Triclinic KNaGa2O4 from first principles

KNaGa2O4 was built from KNaIn2O4 (C2/m; itself made from NaRhO2 by substitution) by replacing In by Ga, then rearranging the Na and K atoms into a pattern of space group P-1.

PBEsol: plane-wave DFT (VASP), gave the structure
HSE06@PBE: hybrid DFT (GPAW), at the PBEsol geometry
SevenNet-0: machine-learned potential, relaxed for itself

Computing times, on virtual CPUs of a shared server
Method | k-points | One run
PBEsol (VASP) | 4×3×3 | not given
r2SCAN+rVV10 (VASP) | 4×3×3 | not given
HSE06@PBE (GPAW) | 2×2×2 | 2.9 min on 4 CPUs
SevenNet-0 | n/a | under 1 s on 1 CPU
One run is the wall time to compute the 24-atom cell from scratch, at fixed geometry with those k-points, plus any analysis of its bands, orbitals and charges, which differs between methods.

Property | Method and value
Band gap (eV) | PBEsol gives 2.97, HSE06@PBE gives 4.68
Formation energy (eV/atom) | PBEsol gives −1.827, SevenNet-0 gives −1.751
Volume per atom (Å³) | PBEsol gives 11.37, SevenNet-0 gives 11.85
Bulk modulus (GPa) | SevenNet-0 gives 113

In PBEsol the gap is indirect; the valence edge is mainly O p; the conduction edge is mainly Ga s and O s.

At 0 K, SevenNet-0 finds no imaginary vibration in a supercell of 48 atoms. In PBEsol another ordering, of space group C2/m, lies 2 meV/atom lower.

data_KNaGa2O4
_symmetry_space_group_name_H-M 'P-1'
_symmetry_Int_Tables_number 2
_cell_length_a 6.069
_cell_length_b 7.337
_cell_length_c 7.35
_cell_angle_alpha 66.18
_cell_angle_beta 65.78
_cell_angle_gamma 78.21
loop_
_atom_site_label
_atom_site_fract_x
_atom_site_fract_y
_atom_site_fract_z
O1 0.5948 0.0218 0.287
O2 0.0653 0.6328 0.0484
O3 0.7266 0.3074 0.3767
O4 0.2428 0.3005 0.3816
O5 0.571 0.6418 0.0437
O6 0.0994 0.0364 0.2884
Na1 0.3365 0.3334 0.6675
K1 0 0 0
Na2 0.5 0 0
K2 0.1678 0.6678 0.3352
Ga1 0.0839 0.334 0.1653
Ga2 0.2535 0.0002 0.4989
Ga3 0.582 0.3329 0.1674